Relaxed structures: PbBi2Te4

Hydrostatic pressure was applied to PbBi2Te4. The atoms and the lattice relaxed at each pressure.

PbBi2Te4 (I-4m2), at 1.5 GPa, relaxed in PBE (VASP):
{"group": "I-4m2", "cell": {"a": 6.313, "c": 12.555}, "sites": [["Bi", "2b", 0, 0, 0.5], ["Bi", "2d", 0, 0.5, 0.75], ["Pb", "2a", 0, 0, 0], ["Te", "4e", 0, 0, 0.2544], ["Te", "4f", 0, 0.5, 0.003]]}

PbBi2Te4 (I-4m2), at 3 GPa, relaxed in PBE (VASP):
{"group": "I-4m2", "cell": {"a": 6.249, "c": 12.374}, "sites": [["Bi", "2b", 0, 0, 0.5], ["Bi", "2d", 0, 0.5, 0.75], ["Pb", "2a", 0, 0, 0], ["Te", "4e", 0, 0, 0.2535], ["Te", "4f", 0, 0.5, 0.0074]]}

PbBi2Te4 (I-4m2), at 6 GPa, relaxed in PBE (VASP):
{"group": "I-4m2", "cell": {"a": 6.142, "c": 12.093}, "sites": [["Bi", "2b", 0, 0, 0.5], ["Bi", "2d", 0, 0.5, 0.75], ["Pb", "2a", 0, 0, 0], ["Te", "4e", 0, 0, 0.2524], ["Te", "4f", 0, 0.5, 0.0152]]}
